Relaxed structures: Cs2LiMnC6N6

A uniaxial stress strained Cs2LiMnC6N6 along [110]. Positive strain is tensile. The atoms and the rest of the lattice relaxed, so that the only stress is the imposed one.

Cs2LiMnC6N6 (Fm-3m), spin-polarized, relaxed in PBE (VASP):
{"group": "Fm-3m", "cell": {"a": 10.72}, "sites": [["C", "24e", 0, 0, 0.1826], ["Cs", "8c", 0.25, 0.25, 0.25], ["Li", "4b", 0, 0, 0.5], ["Mn", "4a", 0, 0, 0], ["N", "24e", 0, 0, 0.2924]]}

Cs2LiMnC6N6 (Fm-3m), -1% uniaxial strain along [110], spin-polarized, relaxed in PBE (VASP):
{"group": "Immm", "cell": {"a": 7.505, "b": 7.637, "c": 10.732}, "sites": [["C", "4i", 0, 0, 0.1824], ["C", "8n", 0.1833, 0.1822, 0], ["Cs", "4j", 0, 0.5, 0.247], ["Li", "2c", 0, 0, 0.5], ["Mn", "2a", 0, 0, 0], ["N", "4i", 0, 0, 0.2921], ["N", "8n", 0.2082, 0.2064, 0.5]]}

Cs2LiMnC6N6 (Fm-3m), -2% uniaxial strain along [110], spin-polarized, relaxed in PBE (VASP):
{"group": "Immm", "cell": {"a": 7.429, "b": 7.706, "c": 10.761}, "sites": [["C", "4i", 0, 0, 0.1819], ["C", "8n", 0.1827, 0.1834, 0], ["Cs", "4j", 0, 0.5, 0.243], ["Li", "2c", 0, 0, 0.5], ["Mn", "2a", 0, 0, 0], ["N", "4i", 0, 0, 0.2913], ["N", "8n", 0.2099, 0.2044, 0.5]]}

Cs2LiMnC6N6 (Fm-3m), -3% uniaxial strain along [110], spin-polarized, relaxed in PBE (VASP):
{"group": "Immm", "cell": {"a": 7.353, "b": 7.764, "c": 10.777}, "sites": [["C", "4i", 0, 0, 0.1817], ["C", "8n", 0.1834, 0.1831, 0], ["Cs", "4j", 0, 0.5, 0.2399], ["Li", "2c", 0, 0, 0.5], ["Mn", "2a", 0, 0, 0], ["N", "4i", 0, 0, 0.2909], ["N", "8n", 0.2106, 0.2034, 0.5]]}

Cs2LiMnC6N6 (Fm-3m), -3% uniaxial strain along [110], other dimensions held, spin-polarized, relaxed in PBE (VASP):
{"group": "Immm", "cell": {"a": 7.353, "b": 7.581, "c": 10.72}, "sites": [["C", "4i", 0, 0, 0.182], ["C", "8n", 0.1857, 0.1831, 0], ["Cs", "4j", 0, 0.5, 0.2449], ["Li", "2c", 0, 0, 0.5], ["Mn", "2a", 0, 0, 0], ["N", "4i", 0, 0, 0.2918], ["N", "8n", 0.2059, 0.2029, 0.5]]}
